Relaxed structures: Fe3Ga

The outermost plane of Fe on both faces of a (111) film of Fe3Ga was replaced by Mn, Ni or Pt. The film has 16 atoms in its cell. They relaxed, at the in-plane lattice that an earlier step gave it.

A (111) film of Fe3Ga, about 8 Å thick, spin-polarized, relaxed in PBE:
16
Lattice="5.1804 0 0 -2.5902 4.4864 0 0 0 19.3323" pbc="T T F"
Ga 2.59 1.495 6.263
Fe 0 1.472 6.59
Fe -1.316 3.751 6.59
Fe 1.316 3.751 6.59
Fe 1.31 0.756 8.597
Fe 3.87 0.756 8.597
Fe 2.59 2.974 8.597
Ga 0 2.991 8.66
Ga 0 0 10.673
Fe 2.59 0.017 10.735
Fe 1.31 2.235 10.735
Fe 3.87 2.235 10.735
Fe 0 1.519 12.743
Fe -1.274 3.727 12.743
Fe 1.274 3.727 12.743
Ga 2.59 1.495 13.069

A (111) film of Fe3Ga, about 8 Å thick, with Mn for the outermost Fe, spin-polarized, relaxed in PBE:
16
Lattice="5.1804 0 0 -2.5902 4.4864 0 0 0 19.8491" pbc="T T F"
Ga 2.59 1.495 6.634
Mn 0 1.486 6.717
Mn -1.304 3.744 6.717
Mn 1.304 3.744 6.717
Fe 1.307 0.755 8.875
Fe 3.873 0.755 8.875
Ga 0 2.991 8.884
Fe 2.59 2.977 8.875
Ga 0 0 10.965
Fe 2.59 0.014 10.974
Fe 1.307 2.236 10.974
Fe 3.873 2.236 10.974
Mn 0 1.505 13.132
Mn -1.287 3.734 13.132
Mn 1.287 3.734 13.132
Ga 2.59 1.495 13.215

A (111) film of Fe3Ga, about 8 Å thick, with Ni for the outermost Fe, spin-polarized, relaxed in PBE:
16
Lattice="5.1804 0 0 -2.5902 4.4864 0 0 0 19.8491" pbc="T T F"
Ga 2.59 1.495 6.613
Ni 0 1.475 6.89
Ni -1.313 3.749 6.89
Ni 1.313 3.749 6.89
Fe 1.317 0.76 8.866
Fe 3.863 0.76 8.866
Ga 0 2.991 8.876
Fe 2.59 2.965 8.866
Ga 0 0 10.973
Fe 2.59 0.026 10.983
Fe 1.317 2.23 10.983
Fe 3.863 2.23 10.983
Ni 0 1.516 12.959
Ni -1.277 3.728 12.959
Ni 1.277 3.728 12.959
Ga 2.59 1.495 13.236

A (111) film of Fe3Ga, about 8 Å thick, with Pt for the outermost Fe, spin-polarized, relaxed in PBE:
16
Lattice="5.1804 0 0 -2.5902 4.4864 0 0 0 19.8491" pbc="T T F"
Ga 2.59 1.495 6.38
Pt 0 1.494 6.683
Pt -1.297 3.739 6.683
Pt 1.297 3.739 6.683
Fe 1.339 0.773 8.849
Fe 3.842 0.773 8.849
Fe 2.59 2.941 8.849
Ga 0 2.991 8.921
Ga 0 0 10.928
Fe 2.59 0.05 11
Fe 1.339 2.218 11
Fe 3.842 2.218 11
Pt 0 1.497 13.167
Pt -1.294 3.738 13.167
Pt 1.294 3.738 13.167
Ga 2.59 1.495 13.47
